Relaxed structures: WCo2Al

Films of WCo2Al with (110) faces were cut to different thicknesses. Each has the bulk's composition, and bare surfaces. The in-plane lattice was held at the bulk's, and all atoms relaxed.

WCo2Al (P4/mmm), relaxed in r2SCAN:
{"group": "P4/mmm", "cell": {"a": 2.707, "c": 6.552}, "sites": [["Al", "1d", 0.5, 0.5, 0.5], ["Co", "2g", 0, 0, 0.271], ["W", "1c", 0.5, 0.5, 0]]}

WCo2Al (P4/mmm), relaxed in r2SCAN+rVV10:
{"group": "P4/mmm", "cell": {"a": 2.701, "c": 6.535}, "sites": [["Al", "1d", 0.5, 0.5, 0.5], ["Co", "2g", 0, 0, 0.271], ["W", "1c", 0.5, 0.5, 0]]}

The (110) surface of WCo2Al (P4/mmm), 3.8 Å film, relaxed in r2SCAN:
8
Lattice="6.5521 0 0 0 3.8281 0 0 0 14.911" pbc="T T F"
Al 3.276 0 6.346
W 0 0 6.583
Co 1.744 1.914 6.627
Co 4.808 1.914 6.627
Co 1.744 0 8.284
Co 4.808 0 8.284
W 0 1.914 8.328
Al 3.276 1.914 8.565

The (110) surface of WCo2Al (P4/mmm), 3.8 Å film, relaxed in PBEsol:
8
Lattice="6.5387 0 0 0 3.8221 0 0 0 14.911" pbc="T T F"
Al 3.269 0 6.342
W 0 0 6.58
Co 1.727 1.911 6.632
Co 4.812 1.911 6.632
Co 1.727 0 8.279
Co 4.812 0 8.279
W 0 1.911 8.331
Al 3.269 1.911 8.569

The (110) surface of WCo2Al (P4/mmm), 3.8 Å film, relaxed in r2SCAN+rVV10:
8
Lattice="6.5356 0 0 0 3.8192 0 0 0 14.911" pbc="T T F"
Al 3.268 0 6.337
W 0 0 6.578
Co 1.739 1.91 6.629
Co 4.797 1.91 6.629
Co 1.739 0 8.282
Co 4.797 0 8.282
W 0 1.91 8.333
Al 3.268 1.91 8.574

The (110) surface of WCo2Al (P4/mmm), 5.7 Å film, relaxed in r2SCAN:
12
Lattice="6.5521 0 0 0 3.8281 0 0 0 16.822" pbc="T T F"
Al 3.276 0 6.309
W 0 0 6.562
Co 1.711 1.914 6.589
Co 4.841 1.914 6.589
Co 1.754 0 8.411
Co 4.798 0 8.411
W 0 1.914 8.411
Al 3.276 1.914 8.411
Co 1.711 1.914 10.233
Co 4.841 1.914 10.233
W 0 0 10.26
Al 3.276 0 10.513

The (110) surface of WCo2Al (P4/mmm), 5.7 Å film, relaxed in PBEsol:
12
Lattice="6.5387 0 0 0 3.8221 0 0 0 16.822" pbc="T T F"
Al 3.269 0 6.304
W 0 0 6.56
Co 1.697 1.911 6.596
Co 4.842 1.911 6.596
Co 1.734 0 8.411
Co 4.805 0 8.411
W 0 1.911 8.411
Al 3.269 1.911 8.411
Co 1.697 1.911 10.226
Co 4.842 1.911 10.226
W 0 0 10.262
Al 3.269 0 10.518

The (110) surface of WCo2Al (P4/mmm), 5.7 Å film, relaxed in r2SCAN+rVV10:
12
Lattice="6.5356 0 0 0 3.8192 0 0 0 16.822" pbc="T T F"
Al 3.268 0 6.304
W 0 0 6.561
Co 1.707 1.91 6.59
Co 4.829 1.91 6.59
Co 1.751 0 8.411
Co 4.785 0 8.411
W 0 1.91 8.411
Al 3.268 1.91 8.411
Co 1.707 1.91 10.232
Co 4.829 1.91 10.232
W 0 0 10.261
Al 3.268 0 10.518

The (110) surface of WCo2Al (P4/mmm), 7.6 Å film, relaxed in r2SCAN:
16
Lattice="6.5521 0 0 0 3.8281 0 0 0 18.7331" pbc="T T F"
Al 3.276 0 6.285
W 0 0 6.645
Co 1.688 1.914 6.562
Co 4.865 1.914 6.562
Al 3.276 1.914 8.346
Co 1.801 0 8.396
Co 4.752 0 8.396
W 0 1.914 8.443
W 0 0 10.29
Co 1.801 1.914 10.337
Co 4.752 1.914 10.337
Al 3.276 0 10.387
W 0 1.914 12.088
Co 1.688 0 12.171
Co 4.865 0 12.171
Al 3.276 1.914 12.448

The (110) surface of WCo2Al (P4/mmm), 7.6 Å film, relaxed in PBEsol:
16
Lattice="6.5387 0 0 0 3.8221 0 0 0 18.7331" pbc="T T F"
Al 3.269 0 6.277
W 0 0 6.642
Co 1.662 1.911 6.566
Co 4.877 1.911 6.566
Al 3.269 1.911 8.343
Co 1.783 0 8.394
Co 4.756 0 8.394
W 0 1.911 8.452
W 0 0 10.281
Co 1.783 1.911 10.339
Co 4.756 1.911 10.339
Al 3.269 0 10.39
W 0 1.911 12.091
Co 1.662 0 12.167
Co 4.877 0 12.167
Al 3.269 1.911 12.456

The (110) surface of WCo2Al (P4/mmm), 7.6 Å film, relaxed in r2SCAN+rVV10:
16
Lattice="6.5356 0 0 0 3.8192 0 0 0 18.7331" pbc="T T F"
Al 3.268 0 6.282
W 0 0 6.645
Co 1.681 1.91 6.565
Co 4.855 1.91 6.565
Al 3.268 1.91 8.347
Co 1.796 0 8.398
Co 4.739 0 8.398
W 0 1.91 8.447
W 0 0 10.286
Co 1.796 1.91 10.335
Co 4.739 1.91 10.335
Al 3.268 0 10.386
W 0 1.91 12.088
Co 1.681 0 12.168
Co 4.855 0 12.168
Al 3.268 1.91 12.451

The (110) surface of WCo2Al (P4/mmm), 9.6 Å film, relaxed in r2SCAN:
20
Lattice="6.5521 0 0 0 3.8281 0 0 0 20.6441" pbc="T T F"
Al 3.276 0 6.287
W 0 0 6.615
Co 1.678 1.914 6.572
Co 4.875 1.914 6.572
Al 3.276 1.914 8.339
Co 1.774 0 8.392
Co 4.778 0 8.392
W 0 1.914 8.445
W 0 0 10.322
Al 3.276 0 10.322
Co 1.797 1.914 10.322
Co 4.755 1.914 10.322
W 0 1.914 12.199
Co 1.774 0 12.252
Co 4.778 0 12.252
Al 3.276 1.914 12.305
W 0 0 14.03
Co 1.678 1.914 14.072
Co 4.875 1.914 14.072
Al 3.276 0 14.357

The (110) surface of WCo2Al (P4/mmm), 9.6 Å film, relaxed in PBEsol:
20
Lattice="6.5387 0 0 0 3.8221 0 0 0 20.6441" pbc="T T F"
Al 3.269 0 6.282
W 0 0 6.619
Co 1.664 1.911 6.58
Co 4.875 1.911 6.58
Al 3.269 1.911 8.341
Co 1.756 0 8.392
Co 4.783 0 8.392
W 0 1.911 8.45
W 0 0 10.322
Al 3.269 0 10.322
Co 1.783 1.911 10.322
Co 4.756 1.911 10.322
W 0 1.911 12.195
Co 1.756 0 12.252
Co 4.783 0 12.252
Al 3.269 1.911 12.303
W 0 0 14.025
Co 1.664 1.911 14.064
Co 4.875 1.911 14.064
Al 3.269 0 14.362

The (110) surface of WCo2Al (P4/mmm), 9.6 Å film, relaxed in r2SCAN+rVV10:
20
Lattice="6.5356 0 0 0 3.8192 0 0 0 20.6441" pbc="T T F"
Al 3.268 0 6.285
W 0 0 6.617
Co 1.671 1.91 6.577
Co 4.864 1.91 6.577
Al 3.268 1.91 8.341
Co 1.77 0 8.395
Co 4.766 0 8.395
W 0 1.91 8.451
W 0 0 10.322
Al 3.268 0 10.322
Co 1.794 1.91 10.322
Co 4.742 1.91 10.322
Co 1.77 0 12.249
Co 4.766 0 12.249
W 0 1.91 12.193
Al 3.268 1.91 12.303
W 0 0 14.027
Co 1.671 1.91 14.067
Co 4.864 1.91 14.067
Al 3.268 0 14.359
